Crystal record: Sr3PtCrO6 (C2/c)

The starting structure is that of Sr3CuPtO6 (C2/c), with Cu replaced by Cr.

VASP relaxed the atoms and the lattice in PBE+U, with PBE PAW potentials (O, Cr_pv, Sr_sv, Pt), a 520 eV cutoff, Gaussian smearing of 0.05 eV, U = 3.7 eV on Cr d and 3×3×3 k-points along the computed cell's own vectors. r2SCAN was run once at that geometry, with no U, from the same starting spins. Its potential for Cr has the 3p shell in the core. The spins are collinear and spin–orbit coupling is left out, so no moment has an orbital part. An atom's moment is the part within a sphere round it, so the atoms' moments needn't add up to the cell's. In a test, such moments on V to Ni lay typically 0.2 to 0.4 μB from measured ordered moments. In a test, a search of spin orders like the one below ended with antiparallel spins for three in four known antiferromagnets, and with parallel ones for seven in eight ferromagnets.

Computing times, on virtual CPUs of a shared server
Method | k-points | Work | Runs | Total CPU time
PBE+U (VASP) | 3×3×3 | 1 cell of 22 atoms, relaxed | 5 | 63 min
r2SCAN (VASP) | 3×3×3 | 1 cell of 22 atoms, fixed geometry | 1 | 35 min
A total includes any relaxation, mostly from another method's geometry, and further runs for band edges, spin states, other properties or references, whose cells and meshes can differ.

The PBE+U formation energy is against the pure elements, each relaxed by the same method but with no U on Cr. It includes the fitted corrections of Wang et al. (2021) that the Materials Project uses: −0.687 eV for each O and −1.999 eV for each Cr. In a test on known compounds, such values lay typically 0.05 eV per atom from measured enthalpies, and over 0.18 in one case of ten. It doesn't show whether the crystal is stable against other compounds.

The crystal is monoclinic (C2/c). Its 22-atom cell in fractional coordinates:
a, b, c = 6.827, 6.827, 6.81 Å; α, β, γ = 91.18°, 91.18°, 91.79°
O 0.6029 0.2821 0.4585
O 0.7179 0.3971 0.0415
O 0.3971 0.7179 0.5415
O 0.2821 0.6029 0.9585
O 0.2166 0.0678 0.4253
O 0.9322 0.7834 0.0747
O 0.7834 0.9322 0.5747
O 0.0678 0.2166 0.9253
O 0.4715 0.0969 0.7858
O 0.9031 0.5285 0.7142
O 0.0969 0.4715 0.2858
O 0.5285 0.9031 0.2142
Cr 0.291 0.709 0.25
Cr 0.709 0.291 0.75
Sr 0.897 0.103 0.25
Sr 0.103 0.897 0.75
Sr 0.6126 0.7585 0.8785
Sr 0.2415 0.3874 0.6215
Sr 0.3874 0.2415 0.1215
Sr 0.7585 0.6126 0.3785
Pt 0.5 0 0.5
Pt 0 0.5 0

Spin moments in μB, in the same order of atoms:
PBE+U: 0.01 0.01 −0.01 −0.01 0.02 0.02 −0.02 −0.02 0.01 0.01 −0.01 −0.01 3.68 −3.68 0.00 0.00 0.00 0.00 0.00 0.00 0.00 0.00
r2SCAN: 0.01 0.01 −0.01 −0.01 0.02 0.02 −0.02 −0.02 0.01 0.01 −0.01 −0.01 3.63 −3.63 0.00 0.00 0.00 0.00 0.00 0.00 0.00 0.00

Net spin moment of the 22-atom cell: PBE+U gives 0.00 μB, r2SCAN gives 0.00 μB
Formation energy: PBE+U gives −2.438 eV/atom
Volume: PBE+U gives 14.41 Å³ per atom

In PBE+U the state given has antiparallel spins that cancel, and a gap at the computed k-points. Its spins started with sizes of 4 μB on Cr. The crystal was first relaxed from a start with parallel spins, and one other pattern of signs was then tried at that geometry. That lay 2 meV per atom of Cr below the first state, so it was relaxed in its turn and is the one given. The first had parallel spins, with a net moment of 8.00 μB for this cell. So small a difference leaves the true order open. The relaxation kept the symmetry of the atoms and their starting spins. Any distortions of under 0.02 Å were then averaged out.